Crystal record: CdBi4Te7 (P-3m1)

CdBi4Te7 was built from GeSb4Te7 (P-3m1) by replacing Sb by Bi, then replacing Ge by Cd.

Method
VASP relaxed the cell in rev-vdW-DF2, with PBE PAW potentials (Cd, Te, Bi_d), a 500 eV cutoff, Gaussian smearing of 0.02 eV. That geometry also served for the hybrid HSE06@PBE (GPAW) and GLLB-SC (GPAW).

Computing times, on virtual CPUs of a shared server
Method | k-points | One run
rev-vdW-DF2 (VASP) | 7×7×1 | not given
GLLB-SC (GPAW) | 7×7×1 | 2.3 min on 2 CPUs
HSE06@PBE (GPAW) | 4×4×1 | 2.9 min on 4 CPUs
One run is the wall time to compute the 12-atom cell from scratch, at fixed geometry with those k-points, plus any analysis of its bands, orbitals and charges, which differs between methods.

Spin-orbit coupling is left out of the properties listed below, though the crystal holds Bi and Te.

Properties
Band gap (eV): rev-vdW-DF2 gives 0.28, HSE06@PBE gives 0.64, GLLB-SC gives 0.64
Formation energy (eV/atom): rev-vdW-DF2 gives −0.241
Volume per atom (Å³): rev-vdW-DF2 gives 33.59
Harmonic-mean electron mass (m_e): GLLB-SC gives 0.158
Harmonic-mean hole mass (m_e): GLLB-SC gives 0.20

The rev-vdW-DF2 gap is so narrow that the bands may be crossed or inverted. The tight-binding model GFN1-xTB disagrees on the volume per atom, giving 29.91 Å³.

Stability
At 0 K, local-orbital rev-vdW-DF2 in the program CP2K finds no imaginary vibration at the zone centre.

Structure
The crystal is trigonal (P-3m1). Its primitive cell in POSCAR format:
CdBi4Te7
1.0
2.2101 3.828 0
2.2101 -3.828 0
0 0 -23.8194
Cd Bi Te
1 4 7
Direct
0 0 0.5
0.3333 0.6667 0.9143
0.6667 0.3333 0.3438
0.6667 0.3333 0.0857
0.3333 0.6667 0.6562
0.6667 0.3333 0.8414
0.3333 0.6667 0.1586
0 0 0.7285
0.3333 0.6667 0.4303
0.6667 0.3333 0.5697
0 0 0
0 0 0.2715

Cd has 6 Te at 3.04 Å; Bi has 6 Te at 3.08 to 3.28 Å.